Relaxed structures: Cd2Hg2STe3

One point defect at a time was put into Cd2Hg2STe3: Te vacancy (site 3 of 3); Hg vacancy (next to 2 S and 2 Te). The perfect cell has 32 atoms. Its lattice was held, and the atoms relaxed.

Cd2Hg2STe3 (P1), relaxed in PBEsol:
32
Lattice="6.0539 -2.2444 7.623 7.4236 6.7333 -0.0194 -1.3697 8.9777 7.6424" pbc="T T T"
Cd 3.278 2.244 1.9
Te 6.042 6.733 2.357
Hg 6.644 4.488 3.953
Hg 6.644 8.977 3.953
Te 9.447 4.489 4.344
Te 2.023 2.245 4.363
Te 2.023 6.734 4.363
Cd 2.952 4.489 5.739
Cd 10.376 6.734 5.72
Cd 2.952 8.978 5.739
S 5.419 0 6.215
S 5.419 4.489 6.215
S 5.419 8.978 6.215
Hg 5.973 2.246 7.473
Hg 5.973 6.735 7.473
Hg 5.973 11.223 7.473
Te 8.731 2.244 7.996
Te 8.731 6.733 7.996
Te 1.308 8.977 8.015
Te 8.731 11.222 7.996
Cd 9.332 4.488 9.523
Cd 1.909 6.733 9.542
Cd 9.332 8.977 9.523
Te 4.672 2.244 9.999
Te 4.672 6.733 9.999
Te 4.672 11.221 9.999
Hg 5.274 4.488 11.595
Hg 5.274 8.977 11.595
Te 8.077 8.978 11.986
Cd 9.006 11.223 13.362
S 11.473 11.222 13.838
Hg 4.603 6.735 15.115

Cd2Hg2STe3 (P1), relaxed in r2SCAN:
32
Lattice="6.1102 -2.2687 7.6981 7.4952 6.806 -0.0216 -1.385 9.0747 7.7197" pbc="T T T"
Cd 3.309 2.268 1.916
Te 6.101 6.805 2.381
Hg 6.708 4.537 3.991
Hg 6.708 9.075 3.991
Te 2.046 2.269 4.405
Te 9.541 4.537 4.383
Te 2.046 6.806 4.405
Cd 2.976 4.538 5.796
Cd 10.471 6.806 5.774
Cd 2.976 9.075 5.796
S 5.465 0 6.274
S 5.465 4.537 6.274
S 5.465 9.075 6.274
Hg 6.03 2.27 7.55
Hg 6.03 6.807 7.55
Hg 6.03 11.345 7.55
Te 8.812 2.268 8.076
Te 8.812 6.805 8.076
Te 1.317 9.074 8.098
Te 8.812 11.343 8.076
Cd 9.419 4.537 9.614
Cd 1.924 6.805 9.636
Cd 9.419 9.074 9.614
Te 4.716 2.268 10.101
Te 4.716 6.805 10.101
Te 4.716 11.343 10.101
Hg 5.323 4.537 11.711
Hg 5.323 9.075 11.711
Te 8.156 9.075 12.103
Cd 9.086 11.344 13.494
S 11.575 11.343 13.972
Hg 4.645 6.807 15.269

A neutral Te vacancy (site 3 of 3) in Cd2Hg2STe3 (P1), 32-atom cell, relaxed in PBEsol:
31
Lattice="6.0539 -2.2444 7.623 7.4236 6.7333 -0.0194 -1.3697 8.9777 7.6424" pbc="T T T"
Cd 3.323 2.274 1.896
Te 6.025 7.025 2.428
Hg 6.702 4.708 3.887
Hg 6.617 9.367 3.992
Te 2.036 2.295 4.345
Te 9.494 4.526 4.319
Te 1.855 6.745 4.354
Cd 3.015 4.566 5.623
Cd 10.424 6.79 5.661
Cd 2.936 8.918 5.72
S 5.473 -0.033 6.164
S 5.467 4.598 6.183
S 5.378 9.029 6.31
Hg 6.184 2.28 6.742
Hg 5.916 11.314 7.579
Hg 6.023 15.559 7.607
Hg 5.907 6.948 7.711
Te 8.755 11.319 7.927
Te 8.752 6.749 7.952
Te 8.683 2.305 8.052
Te 1.358 8.987 8.055
Cd 8.849 9.048 9.433
Cd 9.292 4.567 9.603
Cd 2.085 6.752 9.562
Te 4.705 11.257 10.114
Te 4.778 6.361 10.169
Hg 5.283 8.777 11.458
Hg 5.195 3.149 11.728
Te 8.102 9.007 12.049
Cd 8.99 11.294 13.446
S 11.453 11.232 13.861

A neutral Hg vacancy (next to 2 S and 2 Te) in Cd2Hg2STe3 (P1), 32-atom cell, relaxed in PBEsol:
31
Lattice="6.0539 -2.2444 7.623 7.4236 6.7333 -0.0194 -1.3697 8.9777 7.6424" pbc="T T T"
Cd 3.286 2.104 1.812
Te 6.245 6.749 2.209
Hg 6.642 4.608 3.927
Hg 6.583 8.861 3.977
Te 2.007 2.276 4.325
Te 2.047 6.765 4.346
Te 9.483 4.477 4.358
Cd 10.415 6.786 5.689
Cd 2.925 4.508 5.756
Cd 2.845 8.98 5.907
S 5.419 0.084 6.243
S 5.419 4.537 6.2
S 5.361 8.919 6.239
Hg 5.984 2.264 7.35
Hg 5.957 11.198 7.378
Hg 5.982 6.719 7.56
Te 8.749 2.245 8.021
Te 8.763 6.709 8.013
Te 0.922 8.971 7.963
Te 8.726 11.221 8.043
Cd 9.524 4.469 9.544
Cd 1.892 6.874 9.476
Cd 9.414 8.965 9.546
Te 4.748 2.211 9.982
Te 4.678 11.248 9.972
Te 4.654 6.743 10.057
Hg 5.244 4.433 11.66
Hg 5.216 9.062 11.678
Te 8.054 8.954 11.99
Cd 9.063 11.179 13.382
S 11.501 11.125 13.851

A neutral Hg vacancy (next to 2 S and 2 Te) in Cd2Hg2STe3 (P1), 32-atom cell, relaxed in r2SCAN:
31
Lattice="6.1102 -2.2687 7.6981 7.4952 6.806 -0.0216 -1.385 9.0747 7.7197" pbc="T T T"
Cd 3.328 2.135 1.837
Te 6.275 6.821 2.245
Hg 6.698 4.675 3.976
Hg 6.636 8.948 4.016
Te 2.024 2.302 4.366
Te 9.572 4.526 4.394
Te 2.066 6.833 4.394
Cd 10.502 6.859 5.734
Cd 2.954 4.552 5.812
Cd 2.885 9.076 5.953
S 5.455 0.095 6.288
S 5.467 4.586 6.268
S 5.418 9.013 6.304
Hg 6.05 2.278 7.404
Hg 6.022 11.328 7.441
Hg 6.04 6.788 7.66
Te 0.983 9.071 8.048
Te 8.83 2.268 8.102
Te 8.844 6.787 8.092
Te 8.812 11.34 8.12
Cd 9.586 4.521 9.636
Cd 1.911 6.94 9.572
Cd 9.503 9.065 9.637
Te 4.792 2.231 10.077
Te 4.732 11.377 10.073
Te 4.7 6.813 10.167
Hg 5.287 4.465 11.782
Hg 5.268 9.174 11.797
Te 8.134 9.048 12.103
Cd 9.131 11.301 13.51
S 11.59 11.233 13.975
